Computed properties of CoPtSi2 (Pmn21)

This crystal was built from CoAuSi2 (Pmn21; itself made from PtSi by substitution) by replacing Au by Pt.

Structure relaxed by PBE in the program VASP. Relaxed separately: the machine-learned potential SevenNet-l3i5.

Computing times, on virtual CPUs of a shared server
Method | k-points | One run
PBE (VASP) | 11×7×7 | 3 min on 1 CPU
r2SCAN (VASP) | 11×7×7 | 8.3 min on 2 CPUs
SevenNet-l3i5 | n/a | under 1 s on 1 CPU
One run is the wall time to compute the 8-atom cell from scratch, at fixed geometry with those k-points, plus any analysis of its bands, orbitals and charges, which differs between methods.

The density of states is a broadened average over interpolated bands, and can be 20% or more from the value at the Fermi level itself. The properties listed below are for a state with no moment on Co.

Orthorhombic, Pmn21 (No. 31), with a = 3.449 Å, b = 5.299 Å, c = 5.945 Å
Si 2a (0, 0.934, 0.425), 2a (0, 0.419, 0.084)
Co 2a (0, 0.754, 0.798)
Pt 2a (0, 0.259, 0.694)

At 0 K, SevenNet-l3i5 finds no imaginary vibration in a supercell of 64 atoms.

Method | Formation energy (eV/atom) | Volume per atom (Å³) | Bulk modulus (GPa) | Density of states at E_F (states/eV per atom)
PBE | −0.608 | 13.58 | n/a | 0.22
SevenNet-l3i5 | −0.595 | 13.51 | 166 | n/a

It has no band gap in PBE, and the states at the Fermi level are mainly Co d.